Relaxed structures from a DFT study of interstitial Ta in HfZrO4 (Cmmm)

They can include metastable forms and reference structures, such as a clean host or a free molecule. Learned potentials proposed many of the starting structures, and made any amorphous part.

A periodic cell (Hf12O48TaZr12, charge +4, atomic moments summing to 0.8 μB), relaxed in r2SCAN:
73
Lattice="6.855 -6.8707 0 -6.855 -6.8707 0 0 0 -9.7154" pbc="T T T"
O 3.656 -8.979 -8.307
O -0.268 -1.382 -8.302
Zr -0.037 -10.28 -8.061
O -3.383 -9.01 -8.114
O -0.085 -8.217 -8.113
Zr -3.431 -6.948 -8.062
O 0.077 -5.619 -8.084
O 3.311 -4.735 -8.083
O 0.013 -12.409 -8.012
Zr 3.181 -6.738 -8.035
O -3.481 -4.817 -8.012
Zr 0.209 -3.614 -8.033
O 4.688 -6.881 -6.56
O -1.303 -3.479 -6.559
O -1.319 -10.348 -6.452
O 1.397 -10.232 -6.518
O -4.864 -6.996 -6.518
O -2.149 -6.876 -6.452
Hf 6.76 -6.928 -6.475
Hf -3.373 -3.429 -6.47
Hf -3.374 -10.287 -6.441
O 2.009 -6.954 -6.423
Hf -0.094 -6.936 -6.443
O 1.379 -3.402 -6.422
O -0.03 -12.498 -4.87
Zr 0.089 -10.349 -4.871
O -3.402 -8.973 -4.866
O 3.523 -8.994 -4.869
O -0.063 -8.252 -4.868
Zr -3.56 -6.879 -4.868
Zr 3.453 -6.881 -4.868
O -0.05 -5.584 -4.867
O 3.438 -4.773 -4.869
O -3.436 -4.728 -4.867
Zr -0.066 -3.475 -4.867
O -0.136 -1.362 -4.871
O -1.319 -10.351 -3.285
Hf -3.377 -10.294 -3.294
O 2.011 -6.957 -3.31
O -2.148 -6.878 -3.284
Hf -0.09 -6.936 -3.293
Hf 6.762 -6.927 -3.273
Hf -3.376 -3.43 -3.267
O 1.376 -3.401 -3.312
O 1.393 -10.229 -3.218
O -4.863 -6.998 -3.217
O 4.691 -6.881 -3.177
O -1.304 -3.47 -3.176
O 0.016 -12.409 -1.728
Zr -0.04 -10.277 -1.674
Zr -3.426 -6.949 -1.672
Zr 3.186 -6.744 -1.7
O 0.073 -5.618 -1.651
O -3.483 -4.819 -1.729
O 3.312 -4.737 -1.65
Zr 0.203 -3.616 -1.697
O -3.381 -9.011 -1.623
O -0.088 -8.216 -1.622
O 3.654 -8.978 -1.421
O -0.269 -1.372 -1.419
Hf 0.125 -13.405 -0.013
O -1.337 -10.416 -0.01
O 1.302 -10.428 -0.011
Hf -3.38 -10.299 -0.011
O 2.006 -6.956 -0.01
Hf -0.083 -6.928 -0.009
O -4.77 -6.795 -0.011
O -2.129 -6.813 -0.009
O 4.684 -6.676 -0.009
Hf -3.593 -3.823 -0.015
O -1.297 -3.678 -0.013
O 1.382 -3.4 -0.009
Ta -1.733 -1.741 -0.001

A periodic cell (Hf12O48TaZr12, charge +2, atomic moments summing to 0.8 μB), relaxed in r2SCAN:
73
Lattice="6.855 -6.8707 0 -6.855 -6.8707 0 0 0 -9.7154" pbc="T T T"
Hf 3.451 -10.267 -9.706
O 1.361 -10.243 -9.702
O -4.79 -6.91 -9.699
O 4.755 -6.858 -9.707
Hf 6.83 -6.887 -9.705
O -1.327 -3.425 -9.708
O -0.005 -12.418 -8.11
Zr -0.019 -10.31 -8.113
O -3.357 -8.958 -8.113
O 3.45 -8.952 -8.112
O -0.071 -8.197 -8.111
Zr 3.375 -6.853 -8.11
Zr -3.411 -6.846 -8.11
O 0.016 -5.579 -8.111
O -3.422 -4.737 -8.113
O 3.412 -4.71 -8.112
Zr 0.054 -3.438 -8.114
O -0.023 -1.336 -8.113
Hf -3.391 -10.267 -6.506
O -1.321 -10.304 -6.458
Hf 3.456 -10.27 -6.518
O 1.365 -10.247 -6.525
O 2.044 -6.971 -6.477
O -4.791 -6.911 -6.52
Hf -0.033 -6.891 -6.501
O 4.754 -6.86 -6.515
Hf 6.83 -6.891 -6.519
O -2.104 -6.847 -6.458
O -1.324 -3.43 -6.515
O 1.384 -3.317 -6.478
O 0.066 -5.481 -4.985
O 3.365 -4.808 -4.989
O 0.087 -12.442 -4.909
Zr 0.1 -10.391 -4.904
O 3.475 -8.988 -4.854
Zr 3.442 -6.921 -4.902
Zr -3.519 -6.772 -4.897
O -3.517 -4.714 -4.909
Zr -0.011 -3.368 -4.901
O -0.046 -1.301 -4.854
O -3.235 -8.996 -4.706
O -0.199 -8.167 -4.705
Hf -0.025 -13.714 -3.254
O -1.334 -10.662 -3.26
O 1.367 -10.245 -3.255
Ta -1.716 -8.576 -3.254
O -4.794 -6.909 -3.252
O 2.104 -6.779 -3.253
O 4.761 -6.788 -3.254
Hf 3.345 -3.778 -3.257
O -1.332 -3.499 -3.255
O 1.327 -3.508 -3.254
Hf -3.4 -3.446 -3.252
O -2.091 -6.489 -3.25
Hf 0.084 -6.506 -3.248
O -3.23 -8.991 -1.801
O -0.195 -8.162 -1.802
O 3.477 -8.985 -1.655
O -0.046 -1.299 -1.652
O 0.086 -12.441 -1.6
Zr 0.094 -10.386 -1.609
Zr 3.441 -6.918 -1.605
Zr -3.522 -6.766 -1.606
O -3.514 -4.714 -1.598
Zr -0.015 -3.367 -1.608
O 0.064 -5.476 -1.518
O 3.366 -4.805 -1.521
Hf -3.394 -10.266 -0.004
O -1.324 -10.308 -0.05
O 2.044 -6.97 -0.029
O -2.105 -6.851 -0.048
Hf -0.034 -6.89 -0.005
O 1.384 -3.316 -0.032

A periodic cell (Hf12O48TaZr12, charge -3), relaxed in r2SCAN:
73
Lattice="6.855 -6.8707 0 -6.855 -6.8707 0 0 0 -9.7154" pbc="T T T"
O 1.379 -10.659 -9.711
Hf -3.386 -10.319 -9.71
O -1.304 -10.25 -9.712
Ta 1.68 -8.484 -9.714
Hf 6.819 -6.852 -9.71
O -4.789 -6.821 -9.709
O -2.152 -6.794 -9.71
O 4.804 -6.726 -9.712
Hf -0.171 -6.311 -9.705
O 1.903 -6.309 -9.712
Hf -3.335 -3.587 -9.712
O 1.479 -3.129 -9.709
O -1.437 -3.04 -9.711
O 0.099 -8.096 -8.19
Zr 3.347 -6.892 -8.183
Zr 0.026 -3.469 -8.197
Zr 0.03 -10.309 -8.085
O -3.365 -8.97 -8.074
Zr -3.484 -6.907 -8.07
O 3.453 -4.716 -8.08
O 0.015 -1.289 -8.103
O -0.04 -12.421 -8.048
O 3.12 -9.053 -8.049
O -3.32 -4.812 -8.028
O -0.208 -5.473 -7.83
O -1.349 -10.271 -6.474
O -2.118 -6.977 -6.456
O 4.741 -6.967 -6.47
O -4.805 -6.868 -6.465
Hf -0.013 -6.942 -6.453
Hf 6.78 -6.92 -6.486
O 1.358 -3.461 -6.466
Hf -3.406 -3.439 -6.46
Hf 3.409 -3.447 -6.479
O -1.374 -3.331 -6.455
O 1.332 -10.372 -6.441
O 2.031 -6.837 -6.438
O -0.081 -12.452 -4.854
Zr -0.03 -10.375 -4.853
O -3.469 -8.993 -4.853
O 3.365 -8.996 -4.852
Zr -3.452 -6.902 -4.852
Zr 3.412 -6.878 -4.852
O -0.069 -5.58 -4.851
O -3.428 -4.786 -4.854
O 3.485 -4.765 -4.853
Zr -0.016 -3.464 -4.853
O 0.033 -1.346 -4.853
O -0.023 -8.253 -4.849
O 1.333 -10.377 -3.265
O 2.032 -6.834 -3.268
O -1.35 -10.271 -3.231
O -2.118 -6.977 -3.247
O 4.742 -6.963 -3.239
O -4.805 -6.866 -3.239
Hf -0.014 -6.944 -3.245
Hf 6.782 -6.922 -3.218
O 1.358 -3.46 -3.239
Hf -3.407 -3.441 -3.248
Hf 3.41 -3.449 -3.227
O -1.373 -3.332 -3.249
O -0.211 -5.476 -1.867
O -0.039 -12.423 -1.659
O 3.122 -9.054 -1.66
O -3.321 -4.813 -1.679
Zr 0.028 -10.313 -1.623
O -3.366 -8.971 -1.632
Zr -3.484 -6.908 -1.633
O 3.45 -4.715 -1.626
O 0.016 -1.291 -1.602
O 0.103 -8.103 -1.514
Zr 3.348 -6.893 -1.522
Zr 0.027 -3.471 -1.509

A periodic cell (Hf24O96TaZr24, charge +3), relaxed in r2SCAN:
145
Lattice="-13.71 0 0 -6.855 -6.8707 9.7154 -6.855 6.8707 9.7154" pbc="T T T"
Hf -13.683 0.004 0.014
O -2.06 0.024 0.096
Zr -3.466 -0.061 1.661
Zr -10.337 -0.013 1.653
O -15.819 -0.004 3.212
Hf -13.723 0.043 3.237
O -8.949 -0.015 3.23
O -4.79 -0.049 3.248
O -11.648 -0.017 3.26
Hf -6.873 -0.008 3.275
O -10.3 2.065 4.808
Zr -13.71 -3.366 4.859
Zr -6.845 -3.426 4.877
O -17.121 -2.119 4.874
O -10.259 -2.149 4.853
O -13.732 -1.286 4.853
O -6.871 -1.316 4.873
Zr -10.282 -0.069 4.859
Zr -17.147 -0.009 4.877
O -6.837 1.331 4.855
O -13.659 1.375 4.878
O -3.458 2.098 4.854
Hf -10.145 3.252 6.401
O -15.078 3.412 6.38
O -8.156 3.384 6.45
O -15.051 -3.457 6.473
Hf -17.139 -3.45 6.49
O -12.365 -3.417 6.475
Hf -10.286 -3.449 6.462
O -8.205 -3.446 6.467
O -5.511 -3.436 6.488
O -15.787 0.012 6.468
Hf -13.706 0.014 6.463
O -11.627 -0.017 6.474
O -8.941 0.022 6.473
Hf -6.853 0.015 6.49
O -4.771 0.001 6.488
Hf -17.165 3.433 6.462
O -5.501 3.463 6.49
O -12.289 3.683 6.625
O -6.91 -5.556 8.096
O -13.698 -5.502 8.096
O -17.143 -4.775 8.096
O -10.286 -4.767 8.095
Zr -13.709 -3.372 8.096
Zr -6.869 -3.427 8.095
O -17.118 -2.118 8.096
O -10.28 -2.142 8.096
O -13.712 -1.293 8.096
O -6.874 -1.316 8.096
Zr -10.283 -0.063 8.096
Zr -17.123 -0.008 8.096
O -13.706 1.332 8.096
O -6.849 1.34 8.096
O -17.083 2.122 8.096
O -10.294 2.068 8.095
Zr -14.013 3.346 8.097
Zr -6.83 3.443 8.096
O -10.043 4.681 8.096
O -17.068 4.752 8.096
Ta -11.996 5.153 8.095
O -13.95 5.626 8.096
O -6.924 5.555 8.096
O -12.29 3.681 9.567
O -11.703 6.624 9.567
O -15.836 -6.819 9.742
O -15.051 -3.456 9.718
O -19.221 -3.435 9.704
Hf -17.139 -3.449 9.702
O -12.365 -3.418 9.717
Hf -10.286 -3.449 9.729
O -8.205 -3.447 9.724
O -18.481 0.001 9.704
O -15.787 0.012 9.724
Hf -13.706 0.014 9.729
O -11.627 -0.017 9.717
O -8.941 0.022 9.718
Hf -6.853 0.015 9.702
Hf -17.165 3.433 9.729
O -8.157 3.384 9.741
O -19.211 3.463 9.702
O -18.491 6.844 9.702
Hf -13.847 -6.688 9.79
Hf -10.145 3.253 9.789
O -15.078 3.413 9.812
O -20.535 -5.533 11.338
O -17.155 -4.766 11.337
O -10.334 -4.809 11.313
Zr -20.555 -3.426 11.315
Zr -13.71 -3.366 11.332
O -17.121 -2.119 11.318
O -10.26 -2.149 11.339
O -20.581 -1.316 11.318
O -13.733 -1.286 11.339
Zr -10.282 -0.069 11.332
Zr -17.147 -0.008 11.315
O -20.547 1.331 11.337
O -13.657 1.375 11.313
O -17.168 2.098 11.338
O -10.263 4.708 11.299
O -13.729 5.599 11.3
O -13.692 -5.5 11.383
O -10.301 2.065 11.383
Zr -20.511 3.449 11.368
Zr -13.67 3.497 11.376
O -17.153 4.744 11.352
O -20.551 5.563 11.351
O -19.202 -3.385 12.944
Hf -17.119 -3.426 12.917
O -12.345 -3.417 12.932
Hf -20.583 -0.008 12.917
O -18.501 -0.049 12.943
O -11.647 -0.018 12.932
O -15.029 3.438 12.927
O -21.898 3.451 12.946
Hf -10.269 -3.478 12.954
O -21.884 -3.431 12.979
O -15.043 -3.42 12.961
O -22.659 -0.015 12.961
O -15.819 -0.002 12.98
Hf -13.723 0.043 12.955
Hf -17.124 3.393 12.952
Hf -10.264 3.444 12.99
O -19.2 3.453 12.975
O -12.347 3.485 12.964
Zr -20.527 -3.374 14.531
Zr -13.656 -3.422 14.539
Zr -17.176 -0.061 14.531
Zr -10.337 -0.013 14.539
O -20.547 1.371 14.524
O -17.118 -2.163 14.607
O -10.296 -2.127 14.556
O -20.585 -1.272 14.608
O -13.695 -1.308 14.556
O -13.68 1.338 14.569
O -17.19 2.062 14.594
O -10.3 2.105 14.57
O -15.769 0.023 16.096
Hf -20.702 0.183 16.118
Hf -13.683 0.004 16.178
O -11.636 -0.027 16.205
O -22.691 0.053 16.166
O -18.558 -0.245 16.34
Zr -24.017 -0.007 17.811
Zr -16.834 0.09 17.811

A periodic cell (Hf24O96TaZr24, charge +1), relaxed in r2SCAN:
145
Lattice="-13.71 0 0 -6.855 -6.8707 9.7154 -6.855 6.8707 9.7154" pbc="T T T"
Hf -6.854 -0.009 0.022
Zr -10.269 -0.002 1.614
Zr -3.426 -0.001 1.622
O -8.931 -0.06 3.226
O -15.795 -0.027 3.231
Hf -13.715 -0.007 3.216
O -11.628 -0.028 3.224
Hf -6.851 -0.01 3.248
O -4.773 -0.004 3.242
O -10.209 2.027 4.738
Zr -13.707 -3.348 4.84
Zr -10.285 -0.087 4.839
O -13.763 1.308 4.811
O -6.849 1.326 4.843
Zr -6.859 -3.433 4.859
O -17.129 -2.115 4.872
O -10.297 -2.146 4.88
O -13.696 -1.289 4.88
O -6.863 -1.321 4.871
Zr -17.133 -0.003 4.86
O -17.112 2.114 4.857
Zr -13.694 3.396 4.856
Hf -17.139 -3.455 6.477
O -15.046 -3.493 6.477
O -12.373 -3.483 6.477
Hf -10.281 -3.512 6.477
O -8.206 -3.442 6.477
O -5.51 -3.447 6.477
O -15.786 0.006 6.477
O -11.618 0.047 6.476
Hf -6.853 0.019 6.477
O -4.772 0.012 6.477
Hf -13.711 0.076 6.477
O -8.946 0.057 6.477
O -12.316 2.997 6.477
Hf -10.162 3.039 6.477
Hf -17.11 3.429 6.477
O -8.166 3.377 6.477
O -5.483 3.434 6.477
O -15.027 3.474 6.477
O -10.463 4.679 7.929
O -6.879 -5.549 8.096
O -17.143 -4.761 8.111
O -10.228 -4.743 8.143
Zr -6.859 -3.433 8.094
Zr -13.707 -3.349 8.115
O -17.129 -2.115 8.082
O -10.297 -2.146 8.074
O -13.695 -1.29 8.074
O -6.863 -1.32 8.082
Zr -10.286 -0.087 8.114
Zr -17.133 -0.002 8.095
O -13.763 1.308 8.143
O -6.849 1.326 8.111
O -17.112 2.114 8.097
Zr -13.693 3.396 8.098
Zr -6.807 3.442 8.105
O -17.147 4.76 8.088
O -6.845 5.547 8.088
O -13.783 -5.462 8.216
O -10.21 2.026 8.215
O -18.492 -6.858 9.725
O -19.219 -3.431 9.712
Hf -17.141 -3.424 9.706
O -15.061 -3.376 9.727
O -12.364 -3.408 9.73
Hf -10.277 -3.428 9.738
O -8.197 -3.408 9.723
O -8.931 -0.061 9.727
O -18.483 -0.004 9.712
O -15.795 -0.027 9.723
Hf -13.715 -0.008 9.738
O -11.627 -0.028 9.73
Hf -6.851 -0.01 9.706
O -19.21 3.423 9.726
Hf -17.119 3.438 9.71
O -12.355 3.439 9.717
Hf -10.283 3.443 9.737
O -15.047 3.477 9.717
O -8.207 3.493 9.687
O -15.786 6.811 9.688
O -8.944 6.83 9.717
O -11.637 6.868 9.717
O -13.73 -5.557 11.322
O -20.578 -5.548 11.331
O -10.269 -4.758 11.339
O -17.117 -4.749 11.348
Zr -20.565 -3.434 11.332
Zr -13.723 -3.433 11.34
O -17.154 -2.111 11.336
O -20.549 -1.324 11.336
Zr -17.136 0 11.332
Zr -10.268 -0.003 11.339
O -20.586 1.314 11.347
O -13.723 1.322 11.339
O -17.124 2.113 11.33
O -10.261 2.121 11.322
Zr -20.579 3.438 11.33
Zr -13.711 3.436 11.337
O -17.139 4.762 11.318
O -10.298 4.76 11.333
O -20.562 5.544 11.318
O -13.693 5.546 11.334
O -10.284 -2.109 11.351
O -13.708 -1.327 11.351
Hf -17.138 -3.426 12.932
O -12.355 -3.448 12.944
Hf -20.564 -0.008 12.932
O -11.637 0.012 12.943
Hf -17.132 3.443 12.93
O -21.916 3.496 12.942
O -19.22 3.463 12.939
O -15.052 3.462 12.946
O -21.903 -3.395 12.952
O -19.21 -3.432 12.952
O -15.061 -3.377 12.982
Hf -10.264 -3.434 12.959
O -22.64 -0.058 12.982
O -18.492 -0.003 12.952
O -15.799 -0.041 12.953
Hf -13.727 -0.002 12.959
O -12.364 3.439 12.957
Hf -10.286 3.446 12.963
O -20.637 1.409 14.454
O -17.083 2.128 14.526
Zr -13.662 -3.429 14.564
O -10.291 -2.111 14.581
O -13.7 -1.324 14.581
Zr -17.153 0.039 14.572
Zr -10.33 -0.006 14.564
O -13.734 1.321 14.573
O -10.288 2.11 14.558
O -17.318 -2.192 14.74
O -20.385 -1.243 14.74
Ta -18.851 -1.718 16.192
O -15.82 -0.039 16.193
Hf -13.736 0.006 16.193
O -11.654 0.002 16.192
O -22.681 0.059 16.192
Hf -20.686 0.397 16.192
O -18.531 0.438 16.193
O -20.384 -1.243 17.644
Zr -24.04 -0.006 17.82
Zr -17.153 0.039 17.814
Hf -13.728 -0.002 19.426

A periodic cell (Hf24O96TaZr24, charge -1), relaxed in r2SCAN:
145
Lattice="-13.71 0 0 -6.855 -6.8707 9.7154 -6.855 6.8707 9.7154" pbc="T T T"
O -11.653 0 0.021
O -4.809 -0.008 0.021
Zr -10.277 -0.015 1.618
Zr -3.429 -0.014 1.588
O -8.932 -0.072 3.229
O -15.798 -0.019 3.232
Hf -13.723 0.028 3.235
O -11.632 -0.026 3.232
Hf -6.852 -0.007 3.24
O -4.777 -0.017 3.235
O -10.173 2.001 4.741
Zr -13.702 -3.33 4.841
Zr -10.289 -0.104 4.841
Zr -3.428 -0.005 4.847
O -13.738 1.339 4.815
O -6.842 1.327 4.839
O -3.423 2.107 4.844
O -10.284 -2.165 4.883
O -17.131 -2.118 4.875
O -13.708 -1.269 4.883
O -6.861 -1.316 4.875
Hf -10.276 -3.567 6.477
Hf -17.139 -3.459 6.477
O -15.049 -3.474 6.477
O -12.374 -3.457 6.477
O -8.199 -3.455 6.477
O -5.509 -3.445 6.477
O -15.793 0.021 6.477
O -11.617 0.023 6.477
O -8.942 0.039 6.477
Hf -6.852 0.024 6.477
O -4.772 0.011 6.477
Hf -13.716 0.133 6.477
O -12.223 2.992 6.476
Hf -10.107 3.053 6.477
Hf -17.09 3.414 6.477
O -15.059 3.4 6.477
O -8.111 3.37 6.477
O -5.468 3.426 6.477
Zr -13.634 3.492 8.035
O -10.371 4.623 7.972
O -6.859 -5.542 8.109
O -17.149 -4.762 8.116
O -10.253 -4.774 8.139
Zr -6.854 -3.43 8.108
Zr -13.702 -3.33 8.113
O -10.284 -2.166 8.071
O -17.13 -2.118 8.079
O -13.707 -1.269 8.071
O -6.86 -1.316 8.08
Zr -10.289 -0.104 8.113
Zr -17.137 -0.004 8.108
O -13.737 1.339 8.14
O -6.842 1.327 8.115
O -17.133 2.108 8.11
Zr -6.778 3.447 8.109
O -17.154 4.758 8.084
O -6.837 5.549 8.085
O -13.817 -5.435 8.213
O -10.174 2 8.212
Hf -13.726 -6.859 9.725
Hf -10.268 -3.463 9.719
O -19.215 -3.417 9.72
Hf -17.139 -3.427 9.714
O -15.059 -3.363 9.725
O -12.359 -3.409 9.722
O -8.193 -3.416 9.722
O -8.932 -0.072 9.725
Hf -20.561 -0.007 9.714
O -18.486 -0.017 9.72
O -15.797 -0.019 9.723
Hf -13.723 0.028 9.719
O -11.632 -0.027 9.722
O -19.193 3.436 9.737
Hf -17.09 3.44 9.716
O -12.327 3.447 9.737
Hf -10.264 3.423 9.725
O -15.04 3.509 9.708
O -8.18 3.487 9.695
O -15.811 6.819 9.696
O -8.951 6.799 9.709
Hf -6.901 6.868 9.717
O -20.59 -5.537 11.328
O -13.739 -5.539 11.338
O -17.107 -4.766 11.331
O -10.256 -4.768 11.342
Zr -13.713 -3.419 11.336
O -17.135 -2.123 11.339
O -10.286 -2.12 11.336
O -20.567 -1.311 11.34
O -13.706 -1.315 11.336
Zr -10.277 -0.016 11.335
O -20.594 1.332 11.331
O -13.735 1.333 11.342
O -17.111 2.103 11.328
O -10.252 2.104 11.338
Zr -13.708 3.449 11.303
Zr -20.569 3.452 11.334
O -10.279 4.747 11.33
O -17.14 4.751 11.334
O -20.561 5.557 11.334
O -13.711 5.559 11.33
Zr -20.562 -3.42 11.367
Zr -17.138 -0.013 11.367
O -19.181 -3.426 12.933
Hf -17.119 -3.446 12.945
O -12.338 -3.434 12.933
Hf -20.582 0.013 12.945
O -18.519 -0.01 12.932
O -11.653 0 12.933
O -21.915 3.508 12.944
O -19.214 3.463 12.948
O -15.049 3.455 12.947
O -21.895 -3.363 12.961
O -15.035 -3.383 12.974
Hf -10.235 -3.431 12.953
O -22.666 -0.05 12.974
O -15.807 -0.073 12.962
Hf -13.756 -0.004 12.953
Hf -17.123 3.408 12.95
Hf -10.285 3.443 12.956
O -12.36 3.453 12.95
O -20.671 1.436 14.457
O -17.109 2.097 14.53
Zr -20.49 -3.378 14.634
Zr -13.634 -3.424 14.559
O -10.299 -2.113 14.585
O -13.692 -1.322 14.585
Zr -17.212 -0.055 14.634
Zr -10.358 -0.011 14.56
O -13.714 1.328 14.56
O -10.294 2.109 14.554
Zr -13.709 3.441 14.562
O -17.225 -2.247 14.698
O -20.474 -1.187 14.697
Ta -18.851 -1.718 16.193
O -15.788 0.034 16.192
Hf -13.756 0.022 16.193
O -11.668 0.01 16.193
O -22.735 0.067 16.192
Hf -20.738 0.384 16.193
O -18.622 0.443 16.193
O -20.475 -1.187 17.687
Zr -17.21 -0.056 17.752
Zr -24.066 -0.011 17.825

A periodic cell (Hf24O96TaZr24, charge -3), relaxed in r2SCAN:
145
Lattice="-13.71 0 0 -6.855 -6.8707 9.7154 -6.855 6.8707 9.7154" pbc="T T T"
Zr -3.498 -0.028 1.513
Zr -10.33 0.016 1.628
O -15.794 -0.063 3.231
O -8.968 -0.098 3.235
Hf -6.865 -0.087 3.247
Hf -13.752 -0.009 3.247
O -11.647 0.019 3.247
O -4.815 0.01 3.264
Zr -3.431 0 4.799
O -10.274 2.104 4.841
Zr -13.718 -3.447 4.936
O -10.299 -2.113 4.86
O -3.453 -2.114 4.852
O -13.693 -1.332 4.854
O -6.859 -1.348 4.909
Zr -10.289 -0.01 4.856
O -13.745 1.312 4.859
O -6.893 1.31 4.858
O -17.097 2.111 4.873
Zr -13.714 3.407 4.857
O -12.351 -3.45 6.486
Hf -10.297 -3.459 6.487
O -5.516 -3.451 6.471
Hf -17.128 -3.413 6.483
O -15.088 -3.364 6.468
O -8.196 -3.449 6.47
O -15.811 -0.026 6.466
Hf -13.73 -0.031 6.5
O -11.636 -0.005 6.477
O -8.938 -0.02 6.462
Hf -6.858 0.015 6.474
O -4.783 0.034 6.462
O -12.353 3.401 6.459
Hf -10.262 3.42 6.457
O -5.494 3.423 6.451
Hf -17.119 3.452 6.469
O -15.049 3.501 6.482
O -8.191 3.478 6.485
O -13.901 -5.482 7.837
O -10.184 2.039 8.02
O -6.841 -5.543 8.082
O -17.131 -4.736 8.104
O -10.267 -4.729 8.085
Zr -6.863 -3.433 8.087
O -17.238 -2.08 8.075
O -10.203 -2.116 8.069
O -13.711 -1.289 8.1
O -6.852 -1.314 8.1
Zr -10.29 -0.062 8.085
Zr -17.149 0.015 8.076
O -13.76 1.317 8.07
O -6.865 1.335 8.101
O -17.122 2.127 8.088
Zr -13.663 3.44 8.11
Zr -6.792 3.449 8.067
O -10.466 4.665 8.116
O -17.159 4.771 8.108
O -6.829 5.548 8.102
Zr -13.716 -3.48 8.223
O -13.595 5.643 8.21
O -18.5 -6.858 9.716
Hf -6.874 -6.852 9.716
O -15.862 -6.783 9.715
O -8.881 -6.776 9.716
Hf -13.873 -6.327 9.715
O -11.803 -6.339 9.715
Hf -10.269 -3.464 9.716
O -19.249 -3.43 9.715
Hf -17.175 -3.378 9.715
O -8.181 -3.42 9.716
O -15.187 -3.119 9.716
O -12.251 -3.122 9.717
O -18.491 0.034 9.716
O -15.817 0.01 9.715
Hf -13.731 -0.004 9.716
O -11.62 0.03 9.715
O -8.939 0.004 9.716
Hf -6.86 0.005 9.715
O -12.289 3.061 9.715
Hf -10.147 3.191 9.715
O -19.189 3.423 9.716
Hf -17.104 3.439 9.715
O -15.04 3.469 9.715
O -8.141 3.465 9.715
Ta -11.994 5.225 9.716
Zr -13.716 -3.481 11.208
O -13.597 5.642 11.22
O -20.55 -5.543 11.349
O -17.131 -4.736 11.327
O -10.266 -4.729 11.346
Zr -20.572 -3.433 11.344
O -20.562 -1.314 11.331
O -13.711 -1.289 11.331
Zr -10.29 -0.062 11.346
O -20.575 1.335 11.33
O -17.121 2.127 11.343
Zr -13.663 3.44 11.32
O -10.467 4.665 11.315
O -17.159 4.772 11.323
O -20.54 5.548 11.33
O -17.238 -2.08 11.356
O -10.202 -2.116 11.363
Zr -17.149 0.015 11.355
O -13.76 1.318 11.361
O -10.184 2.039 11.41
Zr -20.502 3.449 11.364
O -13.9 -5.483 11.593
O -12.35 -3.451 12.945
Hf -10.296 -3.46 12.944
Hf -17.128 -3.413 12.948
Hf -13.73 -0.031 12.932
O -21.902 3.477 12.946
O -15.049 3.503 12.949
O -19.226 -3.45 12.96
O -21.905 -3.45 12.961
O -15.088 -3.365 12.963
O -22.648 -0.02 12.969
Hf -20.568 0.015 12.957
O -18.493 0.035 12.968
O -15.811 -0.026 12.966
O -11.635 -0.006 12.954
O -19.204 3.424 12.979
O -12.353 3.403 12.972
Hf -10.262 3.42 12.973
Hf -17.119 3.453 12.962
Zr -13.718 -3.447 14.495
O -20.57 -1.348 14.522
O -17.164 -2.114 14.579
O -10.299 -2.113 14.571
O -13.694 -1.333 14.577
Zr -17.14 0.001 14.632
Zr -10.288 -0.011 14.575
O -20.602 1.311 14.572
O -13.745 1.312 14.573
O -23.984 2.103 14.589
O -17.098 2.111 14.558
Zr -13.714 3.406 14.573
O -22.678 -0.097 16.196
Hf -20.575 -0.085 16.184
O -15.794 -0.065 16.2
O -18.524 0.008 16.166
Hf -13.752 -0.01 16.184
O -11.646 0.02 16.184
Zr -24.04 0.015 17.803
Zr -17.208 -0.028 17.918
